Relaxed structures: Ti5Pb

Biaxial strain was applied to Ti5Pb in the (001) plane. Positive strain is tensile. The atoms and the rest of the lattice relaxed, so that the only stress is the imposed one.

Ti5Pb (Cmmm), -0.5% biaxial strain in the (001) plane, relaxed in r2SCAN (VASP):
{"group": "Cmmm", "cell": {"a": 4.078, "b": 13.166, "c": 4.06}, "sites": [["Pb", "2c", 0, 0.5, 0.5], ["Ti", "2a", 0, 0, 0], ["Ti", "4i", 0, 0.3266, 0], ["Ti", "4j", 0, 0.1752, 0.5]]}

Ti5Pb (Cmmm), -0.5% biaxial strain in the (001) plane, relaxed in PBEsol (Quantum ESPRESSO):
{"group": "Cmmm", "cell": {"a": 4.031, "b": 12.983, "c": 4.034}, "sites": [["Pb", "2c", 0, 0.5, 0.5], ["Ti", "2a", 0, 0, 0], ["Ti", "4i", 0, 0.3266, 0], ["Ti", "4j", 0, 0.1744, 0.5]]}

Ti5Pb (Cmmm), +0.5% biaxial strain in the (001) plane, relaxed in r2SCAN (VASP):
{"group": "Cmmm", "cell": {"a": 4.119, "b": 13.298, "c": 4.008}, "sites": [["Pb", "2c", 0, 0.5, 0.5], ["Ti", "2a", 0, 0, 0], ["Ti", "4i", 0, 0.3269, 0], ["Ti", "4j", 0, 0.1756, 0.5]]}

Ti5Pb (Cmmm), +0.5% biaxial strain in the (001) plane, relaxed in PBEsol (Quantum ESPRESSO):
{"group": "Cmmm", "cell": {"a": 4.072, "b": 13.114, "c": 3.979}, "sites": [["Pb", "2c", 0, 0.5, 0.5], ["Ti", "2a", 0, 0, 0], ["Ti", "4i", 0, 0.3267, 0], ["Ti", "4j", 0, 0.1747, 0.5]]}

Ti5Pb (Cmmm), +1% biaxial strain in the (001) plane, relaxed in r2SCAN (VASP):
{"group": "Cmmm", "cell": {"a": 4.14, "b": 13.364, "c": 3.982}, "sites": [["Pb", "2c", 0, 0.5, 0.5], ["Ti", "2a", 0, 0, 0], ["Ti", "4i", 0, 0.3271, 0], ["Ti", "4j", 0, 0.1758, 0.5]]}

Ti5Pb (Cmmm), +1% biaxial strain in the (001) plane, relaxed in PBEsol (Quantum ESPRESSO):
{"group": "Cmmm", "cell": {"a": 4.092, "b": 13.179, "c": 3.953}, "sites": [["Pb", "2c", 0, 0.5, 0.5], ["Ti", "2a", 0, 0, 0], ["Ti", "4i", 0, 0.3267, 0], ["Ti", "4j", 0, 0.1749, 0.5]]}

Ti5Pb (Cmmm), +1% biaxial strain in the (001) plane, other dimensions held, relaxed in r2SCAN (VASP):
{"group": "Cmmm", "cell": {"a": 4.14, "b": 13.364, "c": 4.034}, "sites": [["Pb", "2c", 0, 0.5, 0.5], ["Ti", "2a", 0, 0, 0], ["Ti", "4i", 0, 0.3266, 0], ["Ti", "4j", 0, 0.1759, 0.5]]}

Ti5Pb (Cmmm), +1% biaxial strain in the (001) plane, other dimensions held, relaxed in PBEsol (Quantum ESPRESSO):
{"group": "Cmmm", "cell": {"a": 4.092, "b": 13.179, "c": 4.007}, "sites": [["Pb", "2c", 0, 0.5, 0.5], ["Ti", "2a", 0, 0, 0], ["Ti", "4i", 0, 0.3264, 0], ["Ti", "4j", 0, 0.175, 0.5]]}
